Relaxed structures: Y3Sc2In3N8

In Y3Sc2In3N8, every In atom was replaced by Al or Ga. Each began in the structure of Y3Sc2In3N8, and the atoms and the lattice relaxed within its symmetry.

Y3Sc2In3N8 (Cm), relaxed in r2SCAN+rVV10 (VASP):
{"group": "Cm", "cell": {"a": 21.934, "b": 3.343, "c": 5.724, "beta": 95.66}, "sites": [["In", "2a", 0.1218, 0.5, 0.8774], ["In", "2a", 0.2489, 0, 0.7454], ["In", "2a", 0.3793, 0, 0.1257], ["N", "2a", 0.0574, 0.5, 0.1932], ["N", "2a", 0.0574, 0, 0.6891], ["N", "2a", 0.1849, 0, 0.0557], ["N", "2a", 0.1873, 0.5, 0.5669], ["N", "2a", 0.3133, 0, 0.434], ["N", "2a", 0.3144, 0.5, 0.9372], ["N", "2a", 0.4423, 0.5, 0.3118], ["N", "2a", 0.443, 0, 0.8123], ["Sc", "2a", 0.0003, 0, 0.0018], ["Sc", "2a", 0.4997, 0, 0.5022], ["Y", "2a", 0.1227, 0, 0.3813], ["Y", "2a", 0.2507, 0.5, 0.2387], ["Y", "2a", 0.3764, 0.5, 0.6273]]}

Y3Sc2In3N8 (Cm), relaxed in LDA (SIESTA):
{"group": "Cm", "cell": {"a": 21.747, "b": 3.313, "c": 5.659, "beta": 95.81}, "sites": [["In", "2a", 0.1211, 0.5, 0.8783], ["In", "2a", 0.2489, 0, 0.7444], ["In", "2a", 0.3799, 0, 0.1261], ["N", "2a", 0.0566, 0, 0.6881], ["N", "2a", 0.0567, 0.5, 0.1947], ["N", "2a", 0.1848, 0, 0.0583], ["N", "2a", 0.187, 0.5, 0.5646], ["N", "2a", 0.3135, 0, 0.4338], ["N", "2a", 0.3147, 0.5, 0.9373], ["N", "2a", 0.4433, 0.5, 0.3133], ["N", "2a", 0.4438, 0, 0.8105], ["Sc", "2a", 0.0004, 0, 0.0017], ["Sc", "2a", 0.4996, 0, 0.5021], ["Y", "2a", 0.1225, 0, 0.3822], ["Y", "2a", 0.2506, 0.5, 0.2376], ["Y", "2a", 0.3766, 0.5, 0.6272]]}

Y3Sc2Al3N8 (Cm), relaxed in r2SCAN (VASP):
{"group": "Cm", "cell": {"a": 22.278, "b": 3.24, "c": 5.506, "beta": 91.97}, "sites": [["Al", "2a", 0.1007, 0.5, 0.2176], ["Al", "2a", 0.2184, 0, 0.2743], ["Al", "2a", 0.3935, 0, 0.8831], ["N", "2a", 0.0607, 0, 0.3428], ["N", "2a", 0.0665, 0.5, 0.8884], ["N", "2a", 0.1744, 0.5, 0.403], ["N", "2a", 0.2069, 0, 0.9425], ["N", "2a", 0.2942, 0, 0.442], ["N", "2a", 0.3494, 0.5, 0.9322], ["N", "2a", 0.4448, 0, 0.1739], ["N", "2a", 0.4474, 0.5, 0.6758], ["Sc", "2a", 0.4941, 0, 0.5123], ["Sc", "2a", 0.4998, 0.5, 0.019], ["Y", "2a", 0.1255, 0, 0.7025], ["Y", "2a", 0.2605, 0.5, 0.7517], ["Y", "2a", 0.3633, 0.5, 0.3388]]}

Y3Sc2Al3N8 (Cm), relaxed in PBEsol (VASP):
{"group": "Cm", "cell": {"a": 22.01, "b": 3.226, "c": 5.472, "beta": 91.1}, "sites": [["Al", "2a", 0.1031, 0.5, 0.2054], ["Al", "2a", 0.2197, 0, 0.2806], ["Al", "2a", 0.3931, 0, 0.8798], ["N", "2a", 0.0612, 0, 0.3356], ["N", "2a", 0.065, 0.5, 0.8775], ["N", "2a", 0.1752, 0.5, 0.4101], ["N", "2a", 0.2038, 0, 0.9483], ["N", "2a", 0.2954, 0, 0.4527], ["N", "2a", 0.3481, 0.5, 0.9378], ["N", "2a", 0.4445, 0, 0.176], ["N", "2a", 0.4469, 0.5, 0.6752], ["Sc", "2a", 0.4952, 0, 0.5109], ["Sc", "2a", 0.4996, 0.5, 0.0174], ["Y", "2a", 0.1248, 0, 0.6942], ["Y", "2a", 0.2596, 0.5, 0.7565], ["Y", "2a", 0.3649, 0.5, 0.3419]]}

Y3Sc2Al3N8 (Cm), relaxed in LDA (SIESTA):
{"group": "Cm", "cell": {"a": 21.789, "b": 3.202, "c": 5.433, "beta": 90.57}, "sites": [["Al", "2a", 0.1048, 0.5, 0.1976], ["Al", "2a", 0.2204, 0, 0.2842], ["Al", "2a", 0.393, 0, 0.8794], ["N", "2a", 0.0615, 0, 0.3306], ["N", "2a", 0.064, 0.5, 0.8722], ["N", "2a", 0.1756, 0.5, 0.4125], ["N", "2a", 0.2015, 0, 0.9536], ["N", "2a", 0.2955, 0, 0.4585], ["N", "2a", 0.3475, 0.5, 0.9408], ["N", "2a", 0.4445, 0, 0.1763], ["N", "2a", 0.4469, 0.5, 0.6749], ["Sc", "2a", 0.496, 0, 0.5094], ["Sc", "2a", 0.4998, 0.5, 0.0161], ["Y", "2a", 0.1245, 0, 0.6891], ["Y", "2a", 0.259, 0.5, 0.7606], ["Y", "2a", 0.3656, 0.5, 0.3443]]}

Y3Sc2Ga3N8 (Cm), unstable to distortion according to a learned potential, relaxed in PBEsol (VASP):
{"group": "Cm", "cell": {"a": 22.24, "b": 3.281, "c": 5.479, "beta": 91.28}, "sites": [["Ga", "2a", 0.1014, 0.5, 0.2049], ["Ga", "2a", 0.2222, 0, 0.2707], ["Ga", "2a", 0.3913, 0, 0.8856], ["N", "2a", 0.0581, 0, 0.3433], ["N", "2a", 0.0639, 0.5, 0.8693], ["N", "2a", 0.1745, 0.5, 0.4119], ["N", "2a", 0.2055, 0, 0.9326], ["N", "2a", 0.2982, 0, 0.4529], ["N", "2a", 0.3461, 0.5, 0.9434], ["N", "2a", 0.4456, 0, 0.1839], ["N", "2a", 0.4485, 0.5, 0.6726], ["Sc", "2a", 0.4957, 0, 0.5172], ["Sc", "2a", 0.4981, 0.5, 0.0198], ["Y", "2a", 0.1246, 0, 0.6922], ["Y", "2a", 0.2593, 0.5, 0.748], ["Y", "2a", 0.3671, 0.5, 0.3517]]}

Y3Sc2Ga3N8 (Cm), unstable to distortion according to a learned potential, relaxed in r2SCAN+rVV10 (VASP):
{"group": "Cm", "cell": {"a": 22.364, "b": 3.292, "c": 5.506, "beta": 91.52}, "sites": [["Ga", "2a", 0.1012, 0.5, 0.207], ["Ga", "2a", 0.2217, 0, 0.27], ["Ga", "2a", 0.3914, 0, 0.8873], ["N", "2a", 0.0583, 0, 0.3437], ["N", "2a", 0.0643, 0.5, 0.8718], ["N", "2a", 0.1744, 0.5, 0.4105], ["N", "2a", 0.2059, 0, 0.9325], ["N", "2a", 0.2977, 0, 0.451], ["N", "2a", 0.3464, 0.5, 0.9424], ["N", "2a", 0.4455, 0, 0.1825], ["N", "2a", 0.4485, 0.5, 0.6728], ["Sc", "2a", 0.4955, 0, 0.517], ["Sc", "2a", 0.4984, 0.5, 0.0196], ["Y", "2a", 0.1249, 0, 0.6933], ["Y", "2a", 0.2595, 0.5, 0.7477], ["Y", "2a", 0.3665, 0.5, 0.3509]]}

Y3Sc2Ga3N8 (Cm), unstable to distortion according to a learned potential, relaxed in LDA (SIESTA):
{"group": "Cm", "cell": {"a": 22.075, "b": 3.258, "c": 5.444, "beta": 90.84}, "sites": [["Ga", "2a", 0.1022, 0.5, 0.2003], ["Ga", "2a", 0.2228, 0, 0.2724], ["Ga", "2a", 0.3916, 0, 0.8837], ["N", "2a", 0.0579, 0, 0.3412], ["N", "2a", 0.0629, 0.5, 0.8655], ["N", "2a", 0.1746, 0.5, 0.4136], ["N", "2a", 0.2041, 0, 0.9345], ["N", "2a", 0.2984, 0, 0.4567], ["N", "2a", 0.3455, 0.5, 0.9462], ["N", "2a", 0.4458, 0, 0.1848], ["N", "2a", 0.4485, 0.5, 0.6728], ["Sc", "2a", 0.4962, 0, 0.5165], ["Sc", "2a", 0.4982, 0.5, 0.0191], ["Y", "2a", 0.1245, 0, 0.6892], ["Y", "2a", 0.2591, 0.5, 0.7504], ["Y", "2a", 0.3677, 0.5, 0.3531]]}

Y3Sc2Ga3N8 (Cm), held on the lattice of Y3Sc2In3N8, relaxed in r2SCAN (VASP):
{"group": "Cm", "cell": {"a": 21.977, "b": 3.349, "c": 5.737, "beta": 95.66}, "sites": [["Ga", "2a", 0.1088, 0.5, 0.8186], ["Ga", "2a", 0.2242, 0, 0.7278], ["Ga", "2a", 0.3927, 0, 0.1051], ["N", "2a", 0.0602, 0, 0.6747], ["N", "2a", 0.0656, 0.5, 0.1322], ["N", "2a", 0.1754, 0.5, 0.5954], ["N", "2a", 0.1981, 0, 0.0497], ["N", "2a", 0.2945, 0, 0.5359], ["N", "2a", 0.3417, 0.5, 0.0406], ["N", "2a", 0.4424, 0, 0.8108], ["N", "2a", 0.4513, 0.5, 0.3097], ["Sc", "2a", 0.0017, 0, 0.9842], ["Sc", "2a", 0.4952, 0, 0.4974], ["Y", "2a", 0.1255, 0, 0.3254], ["Y", "2a", 0.2582, 0.5, 0.2321], ["Y", "2a", 0.3647, 0.5, 0.6604]]}

Y3Sc2Ga3N8 (Cm), held on the lattice of Y3Sc2In3N8, relaxed in PBEsol (VASP):
{"group": "Cm", "cell": {"a": 21.859, "b": 3.33, "c": 5.694, "beta": 95.8}, "sites": [["Ga", "2a", 0.1083, 0.5, 0.8958], ["Ga", "2a", 0.2741, 0.5, 0.2777], ["Ga", "2a", 0.3885, 0, 0.1707], ["N", "2a", 0.0501, 0, 0.6851], ["N", "2a", 0.0573, 0.5, 0.1896], ["N", "2a", 0.1596, 0, 0.9657], ["N", "2a", 0.2045, 0.5, 0.4742], ["N", "2a", 0.3049, 0.5, 0.9566], ["N", "2a", 0.3232, 0, 0.4094], ["N", "2a", 0.4368, 0, 0.8536], ["N", "2a", 0.4388, 0.5, 0.3183], ["Sc", "2a", 0.0036, 0.5, 0.5029], ["Sc", "2a", 0.4987, 0.5, 0.0129], ["Y", "2a", 0.1333, 0, 0.348], ["Y", "2a", 0.243, 0, 0.7717], ["Y", "2a", 0.3754, 0.5, 0.6678]]}

Y3Sc2Ga3N8 (Cm), held on the lattice of Y3Sc2In3N8, relaxed in LDA (SIESTA):
{"group": "Cm", "cell": {"a": 21.748, "b": 3.313, "c": 5.659, "beta": 95.81}, "sites": [["Ga", "2a", 0.1162, 0.5, 0.8373], ["Ga", "2a", 0.2282, 0, 0.713], ["Ga", "2a", 0.3902, 0, 0.1028], ["N", "2a", 0.0593, 0.5, 0.1707], ["N", "2a", 0.063, 0, 0.6941], ["N", "2a", 0.1794, 0.5, 0.5807], ["N", "2a", 0.1909, 0, 0.0321], ["N", "2a", 0.2968, 0, 0.5114], ["N", "2a", 0.3388, 0.5, 0.026], ["N", "2a", 0.4433, 0, 0.8139], ["N", "2a", 0.4481, 0.5, 0.324], ["Sc", "2a", 0.001, 0, 0.9922], ["Sc", "2a", 0.4976, 0, 0.4961], ["Y", "2a", 0.1227, 0, 0.3411], ["Y", "2a", 0.2555, 0.5, 0.223], ["Y", "2a", 0.369, 0.5, 0.6415]]}
